KRbGa2F6 (P1)

This crystal was derived from RbGaF3 (P-1) by replacing 50% of the Rb by K in an ordered pattern.

Structure relaxed by r2SCAN in our DFT code. Also run on that structure: the hybrid HSE06 (our DFT code). Relaxed separately: PBEsol (our DFT code).

Computing times, on virtual CPUs of a shared AMD EPYC server
Method | k-points | One run
r2SCAN (our DFT code) | 6×5×5 | 1.7 min on 1 CPU
PBEsol (our DFT code) | 6×5×5 | 79 s on 1 CPU
SCAN (VASP) | 6×5×5 | not given
HSE06 (our DFT code) | 4×3×3 | 78 s on 1 CPU
DD-RSH-CAM (our DFT code) | 4×3×3 | 2 min on 1 CPU
HSE06+BSE (VASP) | 5×3×3 | not given
One run is the wall time to compute the 10-atom cell from scratch, at fixed geometry with those k-points, plus any analysis of its bands, orbitals and charges, which differs between methods. One run of DD-RSH-CAM (our DFT code) leaves out the run for its permittivity. The time of a method with +BSE in its name includes its semilocal bands and screening, but not the run whose gap it borrows.

data_KRbGa2F6
_symmetry_space_group_name_H-M 'P1'
_symmetry_Int_Tables_number 1
_cell_length_a 4.524
_cell_length_b 6.538
_cell_length_c 6.629
_cell_angle_alpha 110.4
_cell_angle_beta 96.65
_cell_angle_gamma 95.06
loop_
_atom_site_label
_atom_site_fract_x
_atom_site_fract_y
_atom_site_fract_z
F1 0.9474 0.2643 0.9701
F2 0.0795 0.7421 0.008
F3 0.708 0.405 0.6319
F4 0.2428 0.6103 0.3671
F5 0.62 0.8987 0.2848
F6 0.4007 0.0838 0.7298
Ga1 0.6109 0.3602 0.8761
Ga2 0.3837 0.6342 0.1274
K1 0.8642 0.8256 0.6582
Rb1 0.143 0.1759 0.3466

Rb has 8 F at 2.75 to 3.02 Å; K has 8 F at 2.66 to 3.12 Å; Ga has 3 F at 1.82 to 1.84 Å.

Property | r2SCAN | HSE06 | PBEsol
Band gap (eV) | 5.38 | 6.23 | 4.79
Formation energy (eV/atom) | −2.798 | n/a | −2.577
Volume per atom (Å³) | 18.08 | n/a | 18.25
Mean static permittivity | 5.7 | n/a | 6.5
Bulk modulus (GPa) | n/a | n/a | 19
Harmonic-mean electron mass (m_e) | 0.997 | n/a | 0.955

In r2SCAN the gap is indirect; the valence edge is mainly F p, Ga p and Ga s. The hybrid DD-RSH-CAM in our DFT code disagrees on the band gap, giving 9.11 eV. Excitons were added by the Bethe-Salpeter equation (HSE06+BSE, in VASP), on PBEsol bands moved rigidly to the gap of HSE06. In tests, such excitons' binding energies lay up to 35% above those of published calculations. The ions are held still. In a polar crystal their screening weakens the real binding, at times severalfold if it is well under 1 eV. The equation's k-mesh and limited bands can put its refractive index 5% off, or 10% near the absorption edge. HSE06's gap is often 1 to 3 eV too narrow in a wide-gap crystal, and about 1 eV in a thin film, which puts the excitons too low by as much, and an index up to 15% too high. In HSE06+BSE, the lowest direct exciton's binding energy is 1.87 eV, the lowest bright exciton's energy is 4.60 eV and the mean refractive index at 589 nm is 1.63. The binding energy counts from the smallest direct gap, and that exciton is bright.

At 0 K, r2SCAN finds no imaginary vibration at the zone centre.